Relaxed structures: GaAlPSb

In GaAlPSb, a fraction x of the Ga atoms was replaced by In. Every composition used one cell of 8 atoms with 2 of these sites, and the atoms and the lattice relaxed.

GaAlPSb (Pmc21), relaxed in HSE06 (our DFT code):
{"group": "Pmc2_1", "cell": {"a": 4.095, "b": 7.092, "c": 6.743}, "sites": [["Al", "2a", 0, 0.3544, 0.9805], ["Ga", "2b", 0.5, 0.1878, 0.5184], ["P", "2a", 0, 0.341, 0.6261], ["Sb", "2b", 0.5, 0.1701, 0.1269]]}

GaAlPSb (Pmc21), relaxed in AM05 (VASP):
{"group": "Pmc2_1", "cell": {"a": 4.088, "b": 7.081, "c": 6.734}, "sites": [["Al", "2a", 0, 0.3548, 0.9799], ["Ga", "2b", 0.5, 0.1883, 0.5189], ["P", "2a", 0, 0.3403, 0.6255], ["Sb", "2b", 0.5, 0.1693, 0.1277]]}

GaAlPSb (Pmc21), relaxed in LAK (VASP):
{"group": "Pmc2_1", "cell": {"a": 4.152, "b": 7.183, "c": 6.831}, "sites": [["Al", "2a", 0, 0.3572, 0.9796], ["Ga", "2b", 0.5, 0.1864, 0.5188], ["P", "2a", 0, 0.3415, 0.6273], ["Sb", "2b", 0.5, 0.1731, 0.1264]]}

GaAlPSb (Pmc21), relaxed in HISS+SOC (our DFT code):
{"group": "Pmc2_1", "cell": {"a": 4.066, "b": 7.061, "c": 6.716}, "sites": [["Al", "2a", 0, 0.354, 0.9804], ["Ga", "2b", 0.5, 0.1874, 0.5183], ["P", "2a", 0, 0.3406, 0.6256], ["Sb", "2b", 0.5, 0.1693, 0.1277]]}

InGaAl2P2Sb2 (Pm), relaxed in AM05 (VASP):
{"group": "Pm", "cell": {"a": 6.835, "b": 4.181, "c": 7.206, "beta": 90.15}, "sites": [["Al", "1a", 0.4797, 0, 0.3529], ["Al", "1a", 0.983, 0, 0.6415], ["Ga", "1b", 0.0182, 0.5, 0.1923], ["In", "1b", 0.5187, 0.5, 0.8127], ["P", "1a", 0.1287, 0, 0.3395], ["P", "1a", 0.6348, 0, 0.6446], ["Sb", "1b", 0.1105, 0.5, 0.8326], ["Sb", "1b", 0.6305, 0.5, 0.1839]]}

InGaAl2P2Sb2 (Pm), relaxed in LAK (VASP):
{"group": "Pm", "cell": {"a": 6.935, "b": 4.239, "c": 7.326, "beta": 90.21}, "sites": [["Al", "1a", 0.4807, 0, 0.3538], ["Al", "1a", 0.9829, 0, 0.6411], ["Ga", "1b", 0.0168, 0.5, 0.1949], ["In", "1b", 0.5181, 0.5, 0.8099], ["P", "1a", 0.1311, 0, 0.3437], ["P", "1a", 0.6373, 0, 0.6413], ["Sb", "1b", 0.1091, 0.5, 0.8317], ["Sb", "1b", 0.628, 0.5, 0.1835]]}

InGaAl2P2Sb2 (Pm), relaxed in HISS+SOC (our DFT code):
{"group": "Pm", "cell": {"a": 6.814, "b": 4.154, "c": 7.188, "beta": 90.16}, "sites": [["Al", "1a", 0.4808, 0, 0.3526], ["Al", "1a", 0.9828, 0, 0.6422], ["Ga", "1b", 0.0178, 0.5, 0.1912], ["In", "1b", 0.518, 0.5, 0.8136], ["P", "1a", 0.1288, 0, 0.3399], ["P", "1a", 0.6342, 0, 0.645], ["Sb", "1b", 0.1109, 0.5, 0.8323], ["Sb", "1b", 0.6307, 0.5, 0.1833]]}

InAlPSb (Pmc21), relaxed in HSE06 (our DFT code):
{"group": "Pmc2_1", "cell": {"a": 4.269, "b": 7.338, "c": 6.935}, "sites": [["Al", "2a", 0, 0.3576, 0.983], ["In", "2b", 0.5, 0.1907, 0.5183], ["P", "2a", 0, 0.3538, 0.6376], ["Sb", "2b", 0.5, 0.1827, 0.1131]]}

InAlPSb (Pmc21), relaxed in PBEsol (our DFT code):
{"group": "Pmc2_1", "cell": {"a": 4.259, "b": 7.307, "c": 6.918}, "sites": [["Al", "2a", 0, 0.3575, 0.9826], ["In", "2b", 0.5, 0.1911, 0.5185], ["P", "2a", 0, 0.3535, 0.6375], ["Sb", "2b", 0.5, 0.1824, 0.1133]]}

InAlPSb (Pmc21), relaxed in r2SCAN (our DFT code):
{"group": "Pmc2_1", "cell": {"a": 4.273, "b": 7.345, "c": 6.947}, "sites": [["Al", "2a", 0, 0.3577, 0.9828], ["In", "2b", 0.5, 0.1908, 0.5182], ["P", "2a", 0, 0.3544, 0.638], ["Sb", "2b", 0.5, 0.1827, 0.113]]}

InAlPSb (Pmc21), relaxed in HISS+SOC (our DFT code):
{"group": "Pmc2_1", "cell": {"a": 4.241, "b": 7.305, "c": 6.906}, "sites": [["Al", "2a", 0, 0.3573, 0.9829], ["In", "2b", 0.5, 0.1902, 0.5182], ["P", "2a", 0, 0.3533, 0.637], ["Sb", "2b", 0.5, 0.1819, 0.1139]]}

InAlPSb (Pmc21), relaxed in LDA (CP2K):
{"group": "Pmc2_1", "cell": {"a": 4.223, "b": 7.249, "c": 6.869}, "sites": [["Al", "2a", 0, 0.3565, 0.9833], ["In", "2b", 0.5, 0.191, 0.5176], ["P", "2a", 0, 0.3542, 0.638], ["Sb", "2b", 0.5, 0.1822, 0.113]]}
